Relaxed structures: RuPtNi2Ge4

Biaxial strain was applied to RuPtNi2Ge4 in the (010) plane. Positive strain is tensile. Indices refer to the conventional cell of the ordered crystal (Pm). The atoms and the rest of the lattice relaxed, so that the only stress is the imposed one.

RuPtNi2Ge4 (Pm), relaxed in LDA (VASP):
{"group": "Pm", "cell": {"a": 5.592, "b": 3.252, "c": 6.119, "beta": 90.08}, "sites": [["Ge", "1a", 0.1848, 0, 0.4145], ["Ge", "1a", 0.6938, 0, 0.0865], ["Ge", "1b", 0.3069, 0.5, 0.9455], ["Ge", "1b", 0.8191, 0.5, 0.5552], ["Ni", "1b", 0.4966, 0.5, 0.3003], ["Ni", "1b", 0.9943, 0.5, 0.1979], ["Pt", "1a", 0.5029, 0, 0.6865], ["Ru", "1a", 0.0015, 0, 0.8135]]}

RuPtNi2Ge4 (Pm), relaxed in LAK (VASP):
{"group": "Pm", "cell": {"a": 5.71, "b": 3.317, "c": 6.305, "beta": 90.15}, "sites": [["Ge", "1a", 0.1837, 0, 0.4214], ["Ge", "1a", 0.6919, 0, 0.08], ["Ge", "1b", 0.3076, 0.5, 0.9439], ["Ge", "1b", 0.8188, 0.5, 0.5559], ["Ni", "1b", 0.4992, 0.5, 0.2955], ["Ni", "1b", 0.9977, 0.5, 0.2018], ["Pt", "1a", 0.5011, 0, 0.6886], ["Ru", "1a", 0, 0, 0.8129]]}

RuPtNi2Ge4 (Pm), -0.75% biaxial strain in the (010) plane, relaxed in LDA (VASP):
{"group": "Pm", "cell": {"a": 5.55, "b": 3.296, "c": 6.073, "beta": 90.08}, "sites": [["Ge", "1a", 0.1836, 0, 0.4125], ["Ge", "1a", 0.6932, 0, 0.0887], ["Ge", "1b", 0.3076, 0.5, 0.9432], ["Ge", "1b", 0.8198, 0.5, 0.5572], ["Ni", "1b", 0.4959, 0.5, 0.301], ["Ni", "1b", 0.9939, 0.5, 0.1973], ["Pt", "1a", 0.5037, 0, 0.6867], ["Ru", "1a", 0.0022, 0, 0.8134]]}

RuPtNi2Ge4 (Pm), +0.75% biaxial strain in the (010) plane, relaxed in LDA (VASP):
{"group": "Pm", "cell": {"a": 5.634, "b": 3.215, "c": 6.164, "beta": 90.08}, "sites": [["Ge", "1a", 0.1859, 0, 0.4163], ["Ge", "1a", 0.6944, 0, 0.0844], ["Ge", "1b", 0.3059, 0.5, 0.9473], ["Ge", "1b", 0.8187, 0.5, 0.5538], ["Ni", "1b", 0.4975, 0.5, 0.2996], ["Ni", "1b", 0.9947, 0.5, 0.1986], ["Pt", "1a", 0.5022, 0, 0.6864], ["Ru", "1a", 0.0008, 0, 0.8136]]}

RuPtNi2Ge4 (Pm), +1.5% biaxial strain in the (010) plane, relaxed in LDA (VASP):
{"group": "Pm", "cell": {"a": 5.676, "b": 3.183, "c": 6.21, "beta": 90.08}, "sites": [["Ge", "1a", 0.187, 0, 0.4178], ["Ge", "1a", 0.6951, 0, 0.0825], ["Ge", "1b", 0.3046, 0.5, 0.9486], ["Ge", "1b", 0.8183, 0.5, 0.5529], ["Ni", "1b", 0.4984, 0.5, 0.2986], ["Ni", "1b", 0.995, 0.5, 0.1994], ["Pt", "1a", 0.5014, 0, 0.6864], ["Ru", "1a", 0.0001, 0, 0.8138]]}

RuPtNi2Ge4 (Pm), +1.5% biaxial strain in the (010) plane, relaxed in LAK (VASP):
{"group": "Pm", "cell": {"a": 5.795, "b": 3.258, "c": 6.399, "beta": 90.15}, "sites": [["Ge", "1a", 0.1845, 0, 0.4245], ["Ge", "1a", 0.6936, 0, 0.0769], ["Ge", "1b", 0.3054, 0.5, 0.9471], ["Ge", "1b", 0.8177, 0.5, 0.5543], ["Ni", "1b", 0.5028, 0.5, 0.2931], ["Ni", "1b", 0.9981, 0.5, 0.2023], ["Pt", "1a", 0.4991, 0, 0.6888], ["Ru", "1a", 0.9988, 0, 0.8129]]}

RuPtNi2Ge4 (Pm), +1.5% biaxial strain in the (010) plane, other dimensions held, relaxed in LDA (VASP):
{"group": "Pm", "cell": {"a": 5.676, "b": 3.252, "c": 6.21, "beta": 90.08}, "sites": [["Ge", "1a", 0.1866, 0, 0.4166], ["Ge", "1a", 0.6959, 0, 0.0845], ["Ge", "1b", 0.3043, 0.5, 0.9454], ["Ge", "1b", 0.8171, 0.5, 0.5554], ["Ni", "1b", 0.4989, 0.5, 0.2977], ["Ni", "1b", 0.9961, 0.5, 0.2001], ["Pt", "1a", 0.5014, 0, 0.6869], ["Ru", "1a", 0.9998, 0, 0.8135]]}
